Relaxed structures: Ti3MoAl2

Hydrostatic pressure was applied to Ti3MoAl2. The atoms and the lattice relaxed at each pressure.

Ti3MoAl2 (P4/mmm), relaxed in WC (Quantum ESPRESSO):
{"group": "P4/mmm", "cell": {"a": 3.202, "c": 9.269}, "sites": [["Al", "2h", 0.5, 0.5, 0.175], ["Mo", "1d", 0.5, 0.5, 0.5], ["Ti", "1a", 0, 0, 0], ["Ti", "2g", 0, 0, 0.3461]]}

Ti3MoAl2 (P4/mmm), relaxed in LAK (VASP):
{"group": "P4/mmm", "cell": {"a": 3.268, "c": 9.304}, "sites": [["Al", "2h", 0.5, 0.5, 0.1741], ["Mo", "1d", 0.5, 0.5, 0.5], ["Ti", "1a", 0, 0, 0], ["Ti", "2g", 0, 0, 0.3429]]}

Ti3MoAl2 (P4/mmm), relaxed in TM (VASP):
{"group": "P4/mmm", "cell": {"a": 3.218, "c": 9.224}, "sites": [["Al", "2h", 0.5, 0.5, 0.1746], ["Mo", "1d", 0.5, 0.5, 0.5], ["Ti", "1a", 0, 0, 0], ["Ti", "2g", 0, 0, 0.3435]]}

Ti3MoAl2 (P4/mmm), at 2 GPa, relaxed in r2SCAN (VASP):
{"group": "P4/mmm", "cell": {"a": 3.212, "c": 9.219}, "sites": [["Al", "2h", 0.5, 0.5, 0.1745], ["Mo", "1d", 0.5, 0.5, 0.5], ["Ti", "1a", 0, 0, 0], ["Ti", "2g", 0, 0, 0.3441]]}

Ti3MoAl2 (P4/mmm), at 2 GPa, relaxed in PBEsol (VASP):
{"group": "P4/mmm", "cell": {"a": 3.181, "c": 9.188}, "sites": [["Al", "2h", 0.5, 0.5, 0.1748], ["Mo", "1d", 0.5, 0.5, 0.5], ["Ti", "1a", 0, 0, 0], ["Ti", "2g", 0, 0, 0.3452]]}

Ti3MoAl2 (P4/mmm), at 2 GPa, relaxed in LAK (VASP):
{"group": "P4/mmm", "cell": {"a": 3.253, "c": 9.261}, "sites": [["Al", "2h", 0.5, 0.5, 0.1737], ["Mo", "1d", 0.5, 0.5, 0.5], ["Ti", "1a", 0, 0, 0], ["Ti", "2g", 0, 0, 0.3424]]}

Ti3MoAl2 (P4/mmm), at 2 GPa, relaxed in TM (VASP):
{"group": "P4/mmm", "cell": {"a": 3.204, "c": 9.18}, "sites": [["Al", "2h", 0.5, 0.5, 0.1743], ["Mo", "1d", 0.5, 0.5, 0.5], ["Ti", "1a", 0, 0, 0], ["Ti", "2g", 0, 0, 0.3431]]}

Ti3MoAl2 (P4/mmm), at 4 GPa, relaxed in r2SCAN (VASP):
{"group": "P4/mmm", "cell": {"a": 3.198, "c": 9.169}, "sites": [["Al", "2h", 0.5, 0.5, 0.174], ["Mo", "1d", 0.5, 0.5, 0.5], ["Ti", "1a", 0, 0, 0], ["Ti", "2g", 0, 0, 0.3434]]}

Ti3MoAl2 (P4/mmm), at 4 GPa, relaxed in PBEsol (VASP):
{"group": "P4/mmm", "cell": {"a": 3.169, "c": 9.132}, "sites": [["Al", "2h", 0.5, 0.5, 0.1743], ["Mo", "1d", 0.5, 0.5, 0.5], ["Ti", "1a", 0, 0, 0], ["Ti", "2g", 0, 0, 0.3445]]}

Ti3MoAl2 (P4/mmm), at 4 GPa, relaxed in LAK (VASP):
{"group": "P4/mmm", "cell": {"a": 3.24, "c": 9.2}, "sites": [["Al", "2h", 0.5, 0.5, 0.1729], ["Mo", "1d", 0.5, 0.5, 0.5], ["Ti", "1a", 0, 0, 0], ["Ti", "2g", 0, 0, 0.3408]]}

Ti3MoAl2 (P4/mmm), at 6 GPa, relaxed in r2SCAN (VASP):
{"group": "P4/mmm", "cell": {"a": 3.186, "c": 9.12}, "sites": [["Al", "2h", 0.5, 0.5, 0.1736], ["Mo", "1d", 0.5, 0.5, 0.5], ["Ti", "1a", 0, 0, 0], ["Ti", "2g", 0, 0, 0.3428]]}

Ti3MoAl2 (P4/mmm), at 6 GPa, relaxed in PBEsol (VASP):
{"group": "P4/mmm", "cell": {"a": 3.157, "c": 9.085}, "sites": [["Al", "2h", 0.5, 0.5, 0.1739], ["Mo", "1d", 0.5, 0.5, 0.5], ["Ti", "1a", 0, 0, 0], ["Ti", "2g", 0, 0, 0.3439]]}

Ti3MoAl2 (P4/mmm), at 6 GPa, relaxed in LAK (VASP):
{"group": "P4/mmm", "cell": {"a": 3.224, "c": 9.168}, "sites": [["Al", "2h", 0.5, 0.5, 0.1726], ["Mo", "1d", 0.5, 0.5, 0.5], ["Ti", "1a", 0, 0, 0], ["Ti", "2g", 0, 0, 0.3405]]}

Ti3MoAl2 (P4/mmm), at 8 GPa, relaxed in r2SCAN (VASP):
{"group": "P4/mmm", "cell": {"a": 3.174, "c": 9.076}, "sites": [["Al", "2h", 0.5, 0.5, 0.1732], ["Mo", "1d", 0.5, 0.5, 0.5], ["Ti", "1a", 0, 0, 0], ["Ti", "2g", 0, 0, 0.3423]]}

Ti3MoAl2 (P4/mmm), at 8 GPa, relaxed in PBEsol (VASP):
{"group": "P4/mmm", "cell": {"a": 3.145, "c": 9.039}, "sites": [["Al", "2h", 0.5, 0.5, 0.1735], ["Mo", "1d", 0.5, 0.5, 0.5], ["Ti", "1a", 0, 0, 0], ["Ti", "2g", 0, 0, 0.3433]]}

Ti3MoAl2 (P4/mmm), at 8 GPa, relaxed in WC (Quantum ESPRESSO):
{"group": "P4/mmm", "cell": {"a": 3.153, "c": 9.056}, "sites": [["Al", "2h", 0.5, 0.5, 0.1733], ["Mo", "1d", 0.5, 0.5, 0.5], ["Ti", "1a", 0, 0, 0], ["Ti", "2g", 0, 0, 0.3433]]}

Ti3MoAl2 (P4/mmm), at 8 GPa, relaxed in LAK (VASP):
{"group": "P4/mmm", "cell": {"a": 3.209, "c": 9.142}, "sites": [["Al", "2h", 0.5, 0.5, 0.1724], ["Mo", "1d", 0.5, 0.5, 0.5], ["Ti", "1a", 0, 0, 0], ["Ti", "2g", 0, 0, 0.3404]]}

Ti3MoAl2 (P4/mmm), at 8 GPa, relaxed in TM (VASP):
{"group": "P4/mmm", "cell": {"a": 3.166, "c": 9.041}, "sites": [["Al", "2h", 0.5, 0.5, 0.1729], ["Mo", "1d", 0.5, 0.5, 0.5], ["Ti", "1a", 0, 0, 0], ["Ti", "2g", 0, 0, 0.3412]]}
